Relaxed structures: In3S4

In In3S4, one S atom in 20 (5-fold site) was replaced by P or Se. All runs used one cell of 35 atoms, in which the atoms and the lattice relaxed.

P substituting for S (5-fold site) in In3S4 (P-1), 1 in 20, relaxed in r2SCAN (our DFT code):
35
Lattice="6.9384 5.7601 -0.0415 4.4031 -5.7564 6.0056 2.5373 -7.6864 -6.063" pbc="T T T"
In 5.59 -3.863 -4.354
In 5.617 -7.677 -4.347
S 3.152 -3.871 -3.309
S 10.113 -1.956 -3.342
S 6.313 -5.765 -2.793
S 6.327 -1.99 -2.737
In 3.86 -5.792 -1.766
In 10.78 -3.882 -1.802
In 3.838 -1.956 -1.771
P 11.837 -5.758 -0.165
S 8.897 -11.544 -0.066
In 6.875 -9.658 -0.065
S 8.782 -7.808 -0.111
In 13.804 -7.64 -0.07
S 8.796 -3.769 -0.08
S 1.906 -1.886 -0.053
S 8.831 0.002 -0.103
S 4.993 -7.621 -0.025
In 6.991 -5.774 -0.031
S 4.967 -3.829 -0.028
In 6.922 -1.923 -0.021
S 5.019 0.002 -0.038
In 6.951 1.935 -0.025
S 4.999 3.782 -0.007
In 10.024 -1.895 1.67
In 10.2 -5.752 1.79
In 3.108 -3.825 1.753
S 7.556 1.929 2.598
S 7.717 -5.756 2.653
S 7.585 -1.887 2.705
S 3.829 -5.759 3.224
S 3.827 -1.892 3.226
S 10.761 -3.773 3.271
In 8.271 -3.81 4.249
In 8.243 0.055 4.254

P substituting for S (5-fold site) in In3S4 (P-1), 1 in 20, relaxed in PBEsol (our DFT code):
35
Lattice="6.8761 5.7248 -0.0358 4.3672 -5.7198 5.9869 2.5052 -7.6339 -6.0323" pbc="T T T"
In 5.556 -7.628 -4.317
In 5.535 -3.829 -4.318
S 3.099 -3.837 -3.299
S 9.994 -1.936 -3.328
S 6.267 -5.726 -2.765
S 6.279 -1.97 -2.71
In 3.817 -5.748 -1.761
In 10.689 -3.847 -1.791
In 3.803 -1.933 -1.761
P 11.732 -5.72 -0.156
S 8.708 -7.741 -0.08
In 13.679 -7.588 -0.055
S 8.728 -3.751 -0.057
S 4.961 0.001 -0.053
S 8.764 0.006 -0.065
S 8.81 -11.461 -0.04
In 6.812 -9.59 -0.047
S 4.947 -7.579 -0.036
In 6.919 -5.731 -0.033
S 4.921 -3.812 -0.032
S 1.89 -1.869 -0.029
In 6.857 -1.91 -0.01
In 6.884 1.923 -0.021
S 4.95 3.77 -0.017
In 9.933 -1.885 1.68
In 10.086 -5.716 1.782
In 3.074 -3.807 1.754
S 7.622 -5.717 2.638
S 7.472 1.917 2.6
S 7.498 -1.874 2.696
S 3.814 -5.726 3.231
S 3.811 -1.883 3.228
S 10.678 -3.752 3.272
In 8.199 -3.787 4.234
In 8.179 0.049 4.239

P substituting for S (5-fold site) in In3S4 (P-1), 1 in 20, relaxed in BEEF-vdW (VASP) (doubtful: the cells may differ in a second way, such as a distortion that only some of them made, so their differences needn't come from the stated change):
35
Lattice="7.0398 6.017 0.146 4.5336 -5.8952 6.2981 2.3348 -7.9391 -6.2193" pbc="T T T"
In 5.457 -4.061 -4.451
In 5.488 -7.897 -4.383
S 2.997 -4.019 -3.355
S 10.071 -1.94 -3.233
S 6.275 -9.78 -2.776
S 6.148 -5.923 -2.825
S 6.23 -2.101 -2.685
In 3.712 -5.989 -1.819
In 3.652 -2.085 -1.839
In 10.752 -3.804 -1.529
S 1.816 -1.823 -0.071
In 6.933 -1.845 -0.127
S 4.779 -7.888 -0.026
P 11.781 -5.879 0.041
S 4.783 -3.77 0.021
S 8.764 0.114 -0.007
S 8.941 -11.941 0.12
In 6.817 -9.927 0.086
S 8.905 -8.162 0.194
In 13.815 -7.762 0.199
In 6.96 -5.9 0.179
S 8.742 -3.614 0.182
S 5.234 0.09 0.243
S 5.201 3.858 0.16
In 7.096 2.085 0.343
In 10.1 -1.943 1.987
In 3.367 -3.881 2.097
In 10.364 -5.9 2.199
S 7.867 2.134 2.889
S 7.887 -5.847 3.028
S 7.746 -1.83 3.053
S 3.918 -5.989 3.379
S 10.902 -3.828 3.622
In 8.455 -3.82 4.566
In 8.392 0.153 4.584

P substituting for S (5-fold site) in In3S4 (P-1), 1 in 20, relaxed in HSE06 (our DFT code) (doubtful: the cells may differ in a second way, such as a distortion that only some of them made, so their differences needn't come from the stated change):
35
Lattice="6.9938 5.9473 0.1648 4.4703 -5.7657 6.1783 2.2758 -7.8145 -6.1281" pbc="T T T"
In 5.361 -4.006 -4.397
In 5.361 -7.764 -4.348
S 2.945 -3.953 -3.294
S 9.939 -1.879 -3.178
S 6.15 -9.591 -2.753
S 6.03 -5.829 -2.8
S 6.173 -2.074 -2.659
In 3.647 -5.909 -1.807
In 3.602 -2.059 -1.81
In 10.626 -3.694 -1.491
In 6.871 -1.751 -0.19
S 4.683 -7.751 -0.055
S 1.759 -1.77 -0.085
P 11.641 -5.76 0.008
S 4.706 -3.629 0.007
S 8.678 0.164 -0.002
S 8.798 -11.735 0.098
In 6.698 -9.729 0.072
S 8.759 -8.025 0.207
In 6.842 -5.748 0.204
S 8.632 -3.476 0.199
S 5.172 3.817 0.168
S 5.222 0.136 0.272
In 7.044 2.095 0.384
In 9.98 -1.872 1.95
In 3.323 -3.795 2.062
In 10.265 -5.765 2.155
S 7.821 2.14 2.857
S 7.842 -5.707 3.003
S 7.692 -1.758 3.056
S 3.883 -5.88 3.294
S 10.803 -3.725 3.546
In 8.414 -3.725 4.53
In 8.3 0.184 4.553
In 11.381 0.246 6.24

Se substituting for S (5-fold site) in In3S4 (P-1), 1 in 20, relaxed in r2SCAN (our DFT code):
35
Lattice="7.0547 5.7697 -0.0377 4.476 -5.7593 6.0011 2.5671 -7.6893 -6.05" pbc="T T T"
In 5.698 -7.673 -4.337
In 5.696 -3.837 -4.335
S 3.234 -7.681 -3.315
S 3.235 -3.845 -3.304
S 6.394 -9.599 -2.815
S 6.394 -5.755 -2.798
S 6.386 -1.922 -2.777
In 3.93 -5.765 -1.759
In 10.974 -3.814 -1.809
In 3.93 -1.942 -1.744
S 9.044 -11.532 -0.067
In 7.096 -9.557 -0.083
S 9.028 -7.693 -0.062
S 9.012 -3.831 -0.059
S 9.021 -0.009 -0.069
S 5.06 -7.668 -0.044
In 7.034 -5.75 -0.04
Se 12.134 -5.749 -0.035
S 5.048 -3.822 -0.026
S 1.979 -1.946 -0.018
In 7.047 -1.922 -0.047
In 0.055 -0.045 -0.047
S 5.075 0.005 -0.02
In 7.044 1.912 -0.011
S 5.082 3.842 -0.017
In 10.157 -1.925 1.645
In 10.104 -5.747 1.735
In 3.114 -3.843 1.714
S 7.685 -5.761 2.739
S 7.699 -1.925 2.709
S 7.713 1.928 2.707
S 3.821 -5.779 3.222
S 10.858 -3.82 3.227
In 8.411 -0.016 4.235
In 8.418 -3.827 4.27

Se substituting for S (5-fold site) in In3S4 (P-1), 1 in 20, relaxed in PBEsol (our DFT code):
35
Lattice="6.9903 5.7357 -0.0331 4.4377 -5.7239 5.9806 2.5365 -7.6398 -6.0206" pbc="T T T"
In 5.639 -7.625 -4.308
In 5.637 -3.812 -4.305
S 3.186 -3.818 -3.295
S 10.173 -1.892 -3.339
S 6.347 -9.54 -2.787
S 6.349 -5.719 -2.769
S 6.339 -1.907 -2.752
In 3.896 -5.725 -1.751
In 10.871 -3.785 -1.8
In 3.892 -1.926 -1.74
In 7.029 -9.494 -0.076
S 8.956 -11.457 -0.043
S 5.015 -7.619 -0.049
S 8.942 -7.637 -0.04
In 6.968 -5.714 -0.032
Se 12.017 -5.709 -0.035
S 5.003 -3.801 -0.032
S 8.926 -3.809 -0.042
S 1.964 -1.935 -0.001
In 6.979 -1.909 -0.04
In 0.056 -0.045 -0.045
S 5.025 0.006 -0.032
S 8.941 -0.009 -0.048
In 6.979 1.902 -0.008
S 5.034 3.824 -0.025
In 10.004 -5.709 1.742
In 3.084 -3.823 1.716
In 10.061 -1.912 1.651
S 7.589 -5.722 2.725
S 7.611 -1.912 2.695
S 7.628 1.917 2.693
S 3.804 -5.746 3.224
S 10.774 -3.795 3.23
In 8.338 -0.016 4.218
In 8.341 -3.801 4.254

Se substituting for S (5-fold site) in In3S4 (P-1), 1 in 20, relaxed in BEEF-vdW (VASP) (doubtful: the cells may differ in a second way, such as a distortion that only some of them made, so their differences needn't come from the stated change):
35
Lattice="7.148 5.9286 0.0671 4.5983 -5.8848 6.1925 2.5043 -7.8935 -6.1789" pbc="T T T"
In 5.701 -7.793 -4.377
In 5.734 -3.925 -4.366
S 3.199 -7.843 -3.386
S 3.239 -3.957 -3.352
S 6.345 -9.803 -2.879
S 6.381 -5.876 -2.815
S 6.424 -1.999 -2.75
In 3.903 -5.9 -1.774
In 3.914 -2.056 -1.763
In 11.033 -3.824 -1.736
S 4.986 -7.838 -0.052
S 1.916 -2.005 -0.052
In 0.046 -0.055 -0.057
S 9.163 -11.901 0.022
In 7.171 -9.791 -0.03
Se 12.225 -5.919 0.039
S 5.01 -3.828 0.007
In 7.136 -1.954 0.035
S 9.069 0.089 0.044
S 9.249 -7.958 0.072
In 7.116 -5.884 0.06
S 9.173 -3.855 0.102
S 5.187 0.074 0.092
In 7.133 1.972 0.139
S 5.235 3.876 0.096
In 3.166 -3.903 1.805
In 10.324 -2.006 1.855
In 10.311 -5.902 1.956
S 7.874 -1.986 2.912
S 7.835 2.035 2.862
S 7.887 -5.911 2.953
S 10.997 0.014 3.377
S 11.056 -3.917 3.463
In 8.523 0.027 4.376
In 8.601 -3.944 4.495

Se substituting for S (5-fold site) in In3S4 (P-1), 1 in 20, relaxed in HSE06 (our DFT code):
35
Lattice="7.0485 5.7657 -0.0041 4.5013 -5.7559 6.0306 2.5374 -7.6857 -6.0475" pbc="T T T"
In 5.676 -7.664 -4.317
In 5.675 -3.832 -4.316
S 3.229 -7.673 -3.299
S 3.233 -3.843 -3.287
S 6.354 -9.591 -2.8
S 6.354 -5.75 -2.788
S 6.357 -1.925 -2.756
In 10.95 -3.804 -1.763
In 3.914 -5.76 -1.749
In 3.915 -1.948 -1.726
In 7.092 -9.553 -0.051
S 9.044 -11.532 -0.019
S 5.038 -7.673 -0.042
S 9.04 -7.706 -0.003
Se 12.111 -5.751 -0.001
In 7.03 -5.749 -0.006
S 5.023 -3.808 -0.021
S 9.021 -3.816 0.003
S 1.975 -1.943 0.003
In 7.044 -1.922 -0.017
In 0.055 -0.045 -0.048
S 5.071 0.007 -0.001
S 9.018 -0.004 -0.016
In 7.037 1.91 0.033
S 5.076 3.833 -0.005
In 3.123 -3.837 1.736
In 10.161 -1.929 1.696
In 10.118 -5.745 1.799
S 7.72 -5.762 2.797
S 7.725 -1.928 2.757
S 7.736 1.929 2.756
S 10.862 -0.011 3.227
S 10.854 -3.818 3.279
In 8.432 -3.828 4.316
In 8.419 -0.02 4.274
